Trigonal Pb3Zn3Se4Te2 from first principles

Pb3Zn3Se4Te2 was derived from Cd3Zn3Se4Te2 (P3m1; itself made from ZnSe by substitution) by replacing Cd by Pb.

How was it computed?
The geometry is from r2SCAN (VASP, 450 eV cutoff) under symmetry constraints. Single-point runs followed with G0W0@r2SCAN (VASP).

Computing times, on virtual CPUs of a shared Intel Xeon server
Method | k-points | One run
r2SCAN (VASP) | 7×7×1 | not given
r2SCAN (GPAW) | 7×7×1 | 4.9 min on 8 CPUs
OFR2 (VASP) | 7×7×1 | not given
HSE06 (VASP) | 4×4×1 | not given
HSE03 (VASP) | 4×4×1 | not given
G0W0@r2SCAN (VASP) | 4×4×1 | not given
evGW@r2SCAN (VASP) | 3×3×1 | not given
One run is the wall time to compute the 12-atom cell from scratch, at fixed geometry with those k-points, plus any analysis of its bands, orbitals and charges, which differs between methods.

A machine-learned potential finds that this structure, once disturbed, distorts and gains at least 67 meV per atom. The G0W0@r2SCAN gap is rough, as its basis and k-mesh aren't fully converged. Spin-orbit coupling is left out of the properties listed below, though the crystal holds Pb and Te.

Where are the atoms?
data_Pb3Zn3Se4Te2
_symmetry_space_group_name_H-M 'P3m1'
_symmetry_Int_Tables_number 156
_cell_length_a 4.192
_cell_length_b 4.192
_cell_length_c 25.321
_cell_angle_alpha 90
_cell_angle_beta 90
_cell_angle_gamma 120
loop_
_atom_site_label
_atom_site_fract_x
_atom_site_fract_y
_atom_site_fract_z
Zn1 0 0 0.9993
Zn2 0.6667 0.3333 0.3191
Zn3 0.3333 0.6667 0.6776
Se1 0.3333 0.6667 0.0226
Se2 0.6667 0.3333 0.2178
Se3 0.6667 0.3333 0.7012
Se4 0 0 0.8969
Pb1 0.3333 0.6667 0.1585
Pb2 0 0 0.4977
Pb3 0.6667 0.3333 0.8376
Te1 0 0 0.3542
Te2 0.3333 0.6667 0.5675

What does the calculation predict?
Property | Method and value
Band gap (eV) | r2SCAN gives 0.39, G0W0@r2SCAN gives 0.71
Formation energy (eV/atom) | r2SCAN gives −0.507
Volume per atom (Å³) | r2SCAN gives 32.12
Harmonic-mean electron mass (m_e) | r2SCAN gives 0.459

In r2SCAN the gap is indirect; the valence edge is mainly Te p. evGW@r2SCAN tends to overestimate gaps. The self-consistent evGW@r2SCAN in the program VASP gives a band gap of 0.88 eV. Local-orbital PBEsol in the program PySCF disagrees on the band gap, giving 0.03 eV. PBEsol in the program VASP disagrees on the formation energy, giving −0.338 eV/atom.

What is known of its stability?
At 0 K, the machine-learned potential PET-OMat-S finds a vibration that is very soft or unstable.